Relaxed structures: LaMnRuP2

The Mn and Ru atoms of LaMnRuP2 were arranged in different patterns on the sites that they share. All patterns used one cell of 15 atoms with 6 of these sites, and the atoms and the lattice relaxed.

LaMnRuP2 (I-4m2), relaxed in r2SCAN (VASP):
{"group": "I-4m2", "cell": {"a": 3.992, "c": 10.618}, "sites": [["La", "2a", 0, 0, 0], ["Mn", "2c", 0, 0.5, 0.25], ["P", "4e", 0, 0, 0.3512], ["Ru", "2d", 0, 0.5, 0.75]]}

LaMnRuP2 (C2), relaxed in PBEsol (GPAW):
{"group": "C2", "cell": {"a": 5.651, "b": 16.97, "c": 5.793, "beta": 119.12}, "sites": [["La", "2a", 0, 0.0026, 0], ["La", "2a", 0, 0.332, 0], ["La", "2a", 0, 0.6655, 0], ["Mn", "2b", 0, 0.0843, 0.5], ["Mn", "2b", 0, 0.5834, 0.5], ["Mn", "2b", 0, 0.7488, 0.5], ["P", "4c", 0.1326, 0.8302, 0.2819], ["P", "4c", 0.1438, 0.506, 0.2869], ["P", "4c", 0.1542, 0.1638, 0.2908], ["Ru", "2b", 0, 0.2489, 0.5], ["Ru", "2b", 0, 0.417, 0.5], ["Ru", "2b", 0, 0.9176, 0.5]]}
